La5RuSe4 (I4/m)

The starting structure is a calculated one from the Alexandria database (agm006087630).

Method
The geometry is from r2SCAN (VASP, 450 eV cutoff) under symmetry constraints. Single-point runs followed with the hybrid HSE06 (VASP). Values from PBEsol (VASP) and the machine-learned potential PET-OMAD-S follow a separate relaxation.

Computing times, on virtual CPUs of a shared AMD EPYC server
Method | k-points | One run
r2SCAN (VASP) | 6×6×6 | 4.9 min on 8 CPUs
PBEsol (VASP) | 6×6×6 | 3.1 min on 4 CPUs
rMS-RPBEl (VASP) | 6×6×6 | 5.8 min on 6 CPUs
HSE06 (VASP) | 6×6×6 | 83 min on 16 CPUs
PET-OMAD-S | n/a | under 1 s on 1 CPU
One run is the wall time to compute the 10-atom cell from scratch, at fixed geometry with those k-points, plus any analysis of its bands, orbitals and charges, which differs between methods. HSE06 (VASP) takes its exact exchange from every second k-point along each axis.

HSE06 tends to make a metal's bands too wide and its moments too large, so a GGA is often nearer to measurement. The density of states is a broadened average over interpolated bands, and can be 20% or more from the value at the Fermi level itself.

Properties
Method | Formation energy (eV/atom) | Volume per atom (Å³) | Bulk modulus (GPa) | Density of states at E_F (states/eV per atom)
r2SCAN | −1.862 | 28.75 | n/a | 0.81
HSE06 | n/a | n/a | n/a | 0.57
PBEsol | −1.603 | 27.23 | n/a | 0.93
PET-OMAD-S | −1.597 | 27.20 | 66 | n/a

It has no band gap in r2SCAN. It has none in HSE06 either. PBEsol in the program GPAW has no result, as it didn't converge within the allowed steps.

Stability
At 0 K, PET-OMAD-S finds no imaginary vibration in a supercell of 80 atoms.

Structure
Tetragonal, I4/m (No. 87), with a = 9.595 Å, c = 6.247 Å
Se 8h (0.305, 0.093, 0)
Ru 2b (0, 0, 1/2)
La 2a (0, 0, 0), 8h (0.226, 0.408, 0)